Relaxed structures: ScInGa2Se6

In ScInGa2Se6, one Se atom in 18 (next to 3 Ga) was replaced by Cl or As. All runs used one cell of 30 atoms, in which the atoms and the lattice relaxed.

Cl substituting for Se (next to 3 Ga) in ScInGa2Se6 (P-3m1), 1 in 18, relaxed in r2SCAN:
{"group": "P31m", "cell": {"a": 6.896, "c": 18.16}, "sites": [["Cl", "1a", 0, 0, 0.2511], ["Ga", "3c", 0, 0.3339, 0.7177], ["Ga", "3c", 0, 0.6412, 0.2773], ["In", "1a", 0, 0, 0.5008], ["In", "2b", "1/3", "2/3", 0.4966], ["Sc", "1a", 0, 0, 0.0038], ["Sc", "2b", "1/3", "2/3", 0.0029], ["Se", "1a", 0, 0, 0.7687], ["Se", "2b", "1/3", "2/3", 0.2197], ["Se", "2b", "1/3", "2/3", 0.7695], ["Se", "3c", 0, 0.3325, 0.924], ["Se", "3c", 0, 0.3357, 0.5825], ["Se", "3c", 0, 0.668, 0.0853], ["Se", "3c", 0, 0.6687, 0.4125]]}

Cl substituting for Se (next to 3 Ga) in ScInGa2Se6 (P-3m1), 1 in 18, relaxed in PBE:
{"group": "P31m", "cell": {"a": 6.916, "c": 18.694}, "sites": [["Cl", "1a", 0, 0, 0.2519], ["Ga", "3c", 0, 0.3373, 0.7163], ["Ga", "3c", 0, 0.6331, 0.2816], ["In", "1a", 0, 0, 0.5161], ["In", "2b", "1/3", "2/3", 0.4917], ["Sc", "1a", 0, 0, 0.0024], ["Sc", "2b", "1/3", "2/3", 0.0009], ["Se", "1a", 0, 0, 0.7672], ["Se", "2b", "1/3", "2/3", 0.2163], ["Se", "2b", "1/3", "2/3", 0.7714], ["Se", "3c", 0, 0.3312, 0.9241], ["Se", "3c", 0, 0.3491, 0.584], ["Se", "3c", 0, 0.6658, 0.0804], ["Se", "3c", 0, 0.6834, 0.4143]]}

As substituting for Se (next to 3 Ga) in ScInGa2Se6 (P-3m1), 1 in 18, relaxed in r2SCAN (doubtful):
{"group": "P31m", "cell": {"a": 6.833, "c": 18.541}, "sites": [["As", "1a", 0, 0, 0.2233], ["Ga", "3c", 0, 0.3328, 0.7165], ["Ga", "3c", 0, 0.6834, 0.283], ["In", "1a", 0, 0, 0.4988], ["In", "2b", "1/3", "2/3", 0.5011], ["Sc", "1a", 0, 0, 0.9973], ["Sc", "2b", "1/3", "2/3", 0.9983], ["Se", "1a", 0, 0, 0.7687], ["Se", "2b", "1/3", "2/3", 0.2407], ["Se", "2b", "1/3", "2/3", 0.7682], ["Se", "3c", 0, 0.3317, 0.5844], ["Se", "3c", 0, 0.3344, 0.9182], ["Se", "3c", 0, 0.6652, 0.4201], ["Se", "3c", 0, 0.6675, 0.0762]]}

As substituting for Se (next to 3 Ga) in ScInGa2Se6 (P-3m1), 1 in 18, relaxed in PBE:
{"group": "P31m", "cell": {"a": 6.907, "c": 18.69}, "sites": [["As", "1a", 0, 0, 0.22], ["Ga", "3c", 0, 0.3329, 0.717], ["Ga", "3c", 0, 0.6843, 0.2821], ["In", "1a", 0, 0, 0.4987], ["In", "2b", "1/3", "2/3", 0.5009], ["Sc", "1a", 0, 0, 0.9974], ["Sc", "2b", "1/3", "2/3", 0.9987], ["Se", "1a", 0, 0, 0.7707], ["Se", "2b", "1/3", "2/3", 0.2388], ["Se", "2b", "1/3", "2/3", 0.7702], ["Se", "3c", 0, 0.3317, 0.5842], ["Se", "3c", 0, 0.3349, 0.9201], ["Se", "3c", 0, 0.6656, 0.4198], ["Se", "3c", 0, 0.6682, 0.0754]]}
